HgAlSeBr (Cm)

The starting structure is a calculated one from the Alexandria database (agm005208823).

We optimised the atoms and lattice with plane-wave PBEsol in VASP, keeping the symmetry. We then ran the hybrid HSE06 (PySCF) and mTASK (VASP) on the result.

Computing times, on virtual CPUs of a shared AMD EPYC server
Method | k-points | One run
PBEsol (VASP) | 9×9×3 | not given
mTASK (VASP) | 9×9×3 | not given
DD-r2SCANH (VASP) | 5×5×2 | not given
HSE06 (PySCF) | 5×5×2 | 25 min on 1 CPU
One run is the wall time to compute the 4-atom cell from scratch, at fixed geometry with those k-points, plus any analysis of its bands, orbitals and charges, which differs between methods. One run of DD-r2SCANH (VASP) leaves out the run for its permittivity.

The HSE06 k-mesh misses a band edge, which was reached by a step of 0.09 eV along the PBEsol bands. Spin-orbit coupling is left out of the properties listed below, though the crystal holds Hg. The formation energy's elemental references include the Br2 molecule. mTASK is a more strongly nonlocal form of the meta-GGA TASK, made for the gaps of low-dimensional materials.

The crystal is monoclinic (Cm). Its primitive cell in JSON:
{"lattice_angstrom": [[3.2559, -1.8802, 0.0178], [3.2559, 1.8802, 0.0178], [-1.9704, 0.0, 9.9858]], "species": ["Al", "Se", "Br", "Hg"], "fractional": [[0.7998, 0.7998, 0.4298], [0.4338, 0.4338, 0.3177], [0.8654, 0.8654, 0.6537], [0.0074, 0.0074, 0.0072]]}

Al has 1 Br at 2.24 and 3 Se at 2.44 Å.

At 0 K, PBEsol finds almost no stiffness against one strain. The machine-learned potential MACE-MPA-0 relaxes the crystal into a higher symmetry, or very nearly so.

Property | Method and value
Band gap (eV) | PBEsol gives 1.89, HSE06 gives 2.59, mTASK gives 3.68
Formation energy (eV/atom) | PBEsol gives −0.682
Volume per atom (Å³) | PBEsol gives 30.60
Harmonic-mean electron mass (m_e) | PBEsol gives 0.219
Harmonic-mean hole mass (m_e) | PBEsol gives 1.03, mTASK gives 1.31
Long-wavelength refractive index | PBEsol gives 2.25

In PBEsol the gap is indirect; the valence edge is mainly Hg s; the conduction edge is mainly Se s and Al s. PBEsol in the program Quantum ESPRESSO has no result, as it relaxes the parent to another structure. Local-orbital PBEsol in the program SIESTA has no result, as it relaxes the parent to another structure.